Relaxed structures: Mg2MnPd3

Films of Mg2MnPd3 with (10-10) faces were cut to different thicknesses. Each has the bulk's composition, and bare surfaces. Indices refer to the conventional cell of the ordered crystal (P-3m1). On the cubic axes of the simpler crystal in which Mg and Mn aren't told apart, (10-10) is of the type {211}. The in-plane lattice was held at the bulk's, and all atoms relaxed.

Mg2MnPd3 (P-3m1), spin-polarized, not the ground state, relaxed in r2SCAN:
{"group": "P-3m1", "cell": {"a": 4.437, "c": 10.872}, "sites": [["Mg", "1a", 0, 0, 0], ["Mg", "1b", 0, 0, 0.5], ["Mg", "2d", "1/3", "2/3", 0.168], ["Mn", "2d", "1/3", "2/3", 0.6656], ["Pd", "2c", 0, 0, 0.2518], ["Pd", "2d", "1/3", "2/3", 0.4167], ["Pd", "2d", "1/3", "2/3", 0.9143]]}

The (10-10) surface of Mg2MnPd3 (P-3m1), 3.8 Å film, spin-polarized, not the ground state, relaxed in PBEsol:
12
Lattice="4.401 0 0 0 10.7775 0 0 0 15.5409" pbc="T T F"
Mg 0 1.832 6.302
Mn 0 7.189 6.563
Pd 0 4.458 6.674
Pd 0 9.727 6.825
Mg 2.201 0 7.77
Pd 2.201 2.712 7.771
Mg 2.201 5.389 7.77
Pd 2.201 8.066 7.77
Pd 0 1.05 8.716
Pd 0 6.319 8.867
Mn 0 3.588 8.978
Mg 0 8.945 9.239

The (10-10) surface of Mg2MnPd3 (P-3m1), 3.8 Å film, spin-polarized, not the ground state, relaxed in r2SCAN:
12
Lattice="4.4375 0 0 0 10.8736 0 0 0 15.5409" pbc="T T F"
Mg 0 1.856 6.341
Mn 0 7.268 6.497
Pd 0 4.488 6.701
Pd 0 9.846 6.802
Mg 2.219 0 7.77
Pd 2.219 2.731 7.758
Mg 2.219 5.437 7.77
Pd 2.219 8.143 7.783
Pd 0 1.027 8.738
Pd 0 6.386 8.839
Mn 0 3.605 9.043
Mg 0 9.017 9.2

The (10-10) surface of Mg2MnPd3 (P-3m1), 7.6 Å film, spin-polarized, not the ground state, relaxed in PBEsol:
24
Lattice="4.401 0 0 0 10.7775 0 0 0 19.3523" pbc="T T F"
Mg 0 1.776 6.458
Mn 0 7.13 6.632
Pd 0 4.43 6.722
Pd 0 9.717 6.72
Pd 2.201 2.72 7.745
Mg 2.201 5.401 7.683
Mg 2.201 10.751 7.682
Pd 2.201 8.057 7.772
Pd 0 0.892 8.984
Mn 0 3.565 9.067
Pd 0 6.249 9.074
Mg 0 8.938 9.142
Mg 2.201 1.84 10.21
Pd 2.201 4.528 10.278
Mn 2.201 7.213 10.285
Pd 2.201 9.886 10.368
Pd 0 2.721 11.58
Pd 0 8.058 11.607
Mg 0 0.027 11.671
Mg 0 5.376 11.669
Pd 2.201 1.061 12.632
Pd 2.201 6.348 12.63
Mn 2.201 3.648 12.72
Mg 2.201 9.002 12.894

The (10-10) surface of Mg2MnPd3 (P-3m1), 7.6 Å film, spin-polarized, not the ground state, relaxed in r2SCAN:
24
Lattice="4.4375 0 0 0 10.8736 0 0 0 19.3523" pbc="T T F"
Mg 0 1.792 6.467
Mn 0 7.204 6.569
Pd 0 4.467 6.689
Pd 0 9.832 6.702
Pd 2.219 2.723 7.73
Mg 2.219 5.429 7.679
Mg 2.219 10.841 7.677
Pd 2.219 8.125 7.752
Pd 0 0.89 8.987
Pd 0 6.315 9.05
Mn 0 3.604 9.072
Mg 0 9.028 9.129
Mg 2.219 1.846 10.224
Pd 2.219 4.559 10.303
Mn 2.219 7.269 10.281
Pd 2.219 9.983 10.365
Pd 0 2.748 11.6
Pd 0 8.151 11.622
Mg 0 0.032 11.676
Mg 0 5.445 11.673
Pd 2.219 1.042 12.65
Pd 2.219 6.406 12.663
Mn 2.219 3.67 12.783
Mg 2.219 9.081 12.885

The (10-10) surface of Mg2MnPd3 (P-3m1), 11.4 Å film, spin-polarized, not the ground state, relaxed in PBEsol:
36
Lattice="4.401 0 0 0 10.7775 0 0 0 23.1637" pbc="T T F"
Mg 0 1.776 6.446
Mn 0 7.125 6.605
Pd 0 4.424 6.729
Pd 0 9.718 6.685
Mg 2.201 5.381 7.695
Mg 2.201 10.746 7.661
Pd 2.201 2.696 7.777
Pd 2.201 8.043 7.757
Pd 0 0.908 8.992
Mn 0 3.567 9.07
Pd 0 6.258 9.064
Mg 0 8.937 9.09
Mg 2.201 1.81 10.284
Pd 2.201 4.498 10.318
Mn 2.201 7.171 10.297
Pd 2.201 9.849 10.318
Mg 0 0 11.582
Pd 0 2.728 11.582
Mg 0 5.389 11.582
Pd 0 8.049 11.582
Pd 2.201 0.928 12.846
Pd 2.201 6.279 12.845
Mn 2.201 3.606 12.867
Mg 2.201 8.967 12.879
Mg 0 1.84 14.074
Pd 0 4.519 14.1
Mn 0 7.21 14.094
Pd 0 9.869 14.172
Pd 2.201 2.735 15.407
Pd 2.201 8.081 15.387
Mg 2.201 0.031 15.503
Mg 2.201 5.396 15.469
Pd 0 6.354 16.434
Pd 0 1.06 16.479
Mn 0 3.652 16.558
Mg 0 9.002 16.718

The (10-10) surface of Mg2MnPd3 (P-3m1), 11.4 Å film, spin-polarized, not the ground state, relaxed in r2SCAN:
36
Lattice="4.4375 0 0 0 10.8736 0 0 0 23.1637" pbc="T T F"
Mg 0 1.791 6.44
Mn 0 7.197 6.529
Pd 0 4.463 6.681
Pd 0 9.832 6.662
Mg 2.219 10.835 7.649
Pd 2.219 2.701 7.731
Mg 2.219 5.414 7.663
Pd 2.219 8.11 7.724
Pd 0 0.899 8.987
Pd 0 6.316 9.03
Mn 0 3.595 9.05
Mg 0 9.021 9.066
Mg 2.219 1.817 10.269
Pd 2.219 4.532 10.309
Mn 2.219 7.233 10.282
Pd 2.219 9.943 10.315
Mg 0 0 11.582
Pd 0 2.737 11.584
Mg 0 5.437 11.582
Pd 0 8.136 11.58
Pd 2.219 0.93 12.848
Mn 2.219 3.641 12.882
Pd 2.219 6.342 12.855
Mg 2.219 9.057 12.895
Mg 0 1.852 14.097
Pd 0 4.558 14.134
Mn 0 7.278 14.114
Pd 0 9.975 14.177
Pd 2.219 2.764 15.44
Pd 2.219 8.172 15.433
Mg 2.219 0.039 15.515
Mg 2.219 5.46 15.5
Pd 0 1.041 16.502
Pd 0 6.411 16.483
Mn 0 3.677 16.635
Mg 0 9.083 16.723
